Trigonal CsScS2O8 from first principles

This crystal was built from RbScS2O8 (P-3m1) by replacing Rb by Cs.

Method
Our DFT code relaxed the cell in r2SCAN, with our DFT code's soft PAW datasets, plane waves to 500 eV, Gaussian smearing of 0.02 eV. That geometry also served for the hybrid HSE06 (VASP) and the hybrid PBE0-1/3+SOC (our DFT code). A copy was also relaxed with PBEsol (VASP).

Computing times, on virtual CPUs of a shared AMD EPYC server
Method | k-points | One run
r2SCAN (our DFT code) | 6×6×3 | 27 s on 1 CPU
PBEsol (VASP) | 6×6×3 | not given
r2SCAN+D3(BJ)-ATM (our DFT code) | 6×6×3 | 15 s on 1 CPU
TASK (VASP) | 6×6×3 | not given
HSE06 (VASP) | 3×3×2 | not given
PBE0-1/3+SOC (our DFT code) | 3×3×2 | 2.7 min on 2 CPUs
HSE06+BSE (VASP) | 6×6×3 | not given
One run is the wall time to compute the 12-atom cell from scratch, at fixed geometry with those k-points, plus any analysis of its bands, orbitals and charges, which differs between methods. The time of a method with +BSE in its name includes its semilocal bands and screening, but not the run whose gap it borrows.

The formation energy's elemental references include the S8 molecule. PBE0-1/3 is a global hybrid on PBE, with a third of exact exchange in place of PBE0's quarter. PBE0-1/3 typically makes a semiconductor's gap 1.1 eV too wide.

Properties
Property | Method and value
Band gap (eV) | r2SCAN gives 4.78, HSE06 gives 6.25, PBEsol gives 4.22, PBE0-1/3+SOC gives 7.94
Formation energy (eV/atom) | r2SCAN gives −2.227, PBEsol gives −2.180
Volume per atom (Å³) | r2SCAN gives 17.13, PBEsol gives 16.93
Mean static permittivity | r2SCAN gives 6.9, PBEsol gives 7.6
Mean electronic permittivity | r2SCAN gives 2.48, PBEsol gives 2.65
Highest TO phonon at Γ (cm⁻¹) | r2SCAN gives 1289, PBEsol gives 1234

In r2SCAN the gap is direct; the valence edge is mainly O p; the conduction edge is mainly Sc d. Excitons were added by the Bethe-Salpeter equation (HSE06+BSE, in VASP), on PBEsol bands moved rigidly to the gap of HSE06. In tests, such excitons' binding energies lay up to 35% above those of published calculations. The ions are held still. In a polar crystal their screening weakens the real binding, at times severalfold if it is well under 1 eV. The equation's k-mesh and limited bands can put its refractive index 5% off, or 10% near the absorption edge. HSE06's gap is often 1 to 3 eV too narrow in a wide-gap crystal, and about 1 eV in a thin film, which puts the excitons too low by as much, and an index up to 15% too high. In HSE06+BSE, the lowest direct exciton's binding energy is 1.46 eV, the lowest bright exciton's energy is 5.13 eV and the mean refractive index at 589 nm is 1.67. The binding energy counts from the smallest direct gap, and that exciton is dark or weak.

Stability
At 0 K, r2SCAN finds it unstable, with imaginary vibration at the zone centre (down to 81i cm⁻¹).

Structure
The crystal is trigonal, P-3m1 (No. 164), with a = 5.288 Å, c = 8.489 Å. Its sites are O 2d (1/3, 2/3, 0.123), 6i (0.1816, 0.3632, 0.354); S 2d (1/3, 2/3, 0.293); Sc 1b (0, 0, 1/2); Cs 1a (0, 0, 0).